Relaxed structures: SrEuTi2O6

Hydrostatic pressure was applied to SrEuTi2O6. The atoms and the lattice relaxed at each pressure.

SrEuTi2O6 (Fm-3m), at 3 GPa, spin-polarized, relaxed in PBEsol (VASP):
{"group": "Fm-3m", "cell": {"a": 7.734}, "sites": [["Eu", "4a", 0, 0, 0], ["O", "24d", 0, 0.25, 0.25], ["Sr", "4b", 0, 0, 0.5], ["Ti", "8c", 0.25, 0.25, 0.25]]}

SrEuTi2O6 (Fm-3m), at 6 GPa, spin-polarized, relaxed in PBEsol (VASP):
{"group": "Fm-3m", "cell": {"a": 7.697}, "sites": [["Eu", "4a", 0, 0, 0], ["O", "24d", 0, 0.25, 0.25], ["Sr", "4b", 0, 0, 0.5], ["Ti", "8c", 0.25, 0.25, 0.25]]}

SrEuTi2O6 (Fm-3m), at 9 GPa, spin-polarized, relaxed in PBEsol (VASP):
{"group": "Fm-3m", "cell": {"a": 7.663}, "sites": [["Eu", "4a", 0, 0, 0], ["O", "24d", 0, 0.25, 0.25], ["Sr", "4b", 0, 0, 0.5], ["Ti", "8c", 0.25, 0.25, 0.25]]}

SrEuTi2O6 (Fm-3m), at 12 GPa, spin-polarized, relaxed in PBEsol (VASP):
{"group": "Fm-3m", "cell": {"a": 7.63}, "sites": [["Eu", "4a", 0, 0, 0], ["O", "24d", 0, 0.25, 0.25], ["Sr", "4b", 0, 0, 0.5], ["Ti", "8c", 0.25, 0.25, 0.25]]}
